Relaxed structures: In3AlO6

Biaxial strain was applied to In3AlO6 in the (0001) plane. Positive strain is tensile. The atoms and the rest of the lattice relaxed, so that the only stress is the imposed one.

In3AlO6 (R3), -1.2% biaxial strain in the (0001) plane, relaxed in PBE (VASP):
{"group": "R3", "cell": {"a": 5.327, "c": 14.412}, "sites": [["Al", "3a", 0, 0, 0.8484], ["In", "3a", 0, 0, 0.1428], ["In", "3a", 0, 0, 0.3564], ["In", "3a", 0, 0, 0.6363], ["O", "9b", 0.0028, 0.6272, 0.5817], ["O", "9b", 0.059, 0.3795, 0.4237]]}

In3AlO6 (R3), +1.2% biaxial strain in the (0001) plane, relaxed in PBE (VASP):
{"group": "R3", "cell": {"a": 5.456, "c": 14.12}, "sites": [["Al", "3a", 0, 0, 0.1505], ["In", "3a", 0, 0, 0.3652], ["In", "3a", 0, 0, 0.6417], ["In", "3a", 0, 0, 0.8591], ["O", "9b", 0.0117, 0.2861, 0.2431], ["O", "9b", 0.0408, 0.7055, 0.7514]]}

In3AlO6 (R3), +2.4% biaxial strain in the (0001) plane, relaxed in PBE (VASP):
{"group": "R3", "cell": {"a": 5.521, "c": 13.983}, "sites": [["Al", "3a", 0, 0, 0.85], ["In", "3a", 0, 0, 0.1399], ["In", "3a", 0, 0, 0.3591], ["In", "3a", 0, 0, 0.6342], ["O", "9b", 0.0017, 0.6283, 0.5821], ["O", "9b", 0.0588, 0.3808, 0.4235]]}

In3AlO6 (R3), +2.4% biaxial strain in the (0001) plane, other dimensions held, relaxed in PBE (VASP):
{"group": "R3", "cell": {"a": 5.521, "c": 14.262}, "sites": [["Al", "3a", 0, 0, 0.8495], ["In", "3a", 0, 0, 0.1418], ["In", "3a", 0, 0, 0.3587], ["In", "3a", 0, 0, 0.6356], ["O", "9b", 0.0015, 0.6288, 0.5815], ["O", "9b", 0.0582, 0.3808, 0.4233]]}
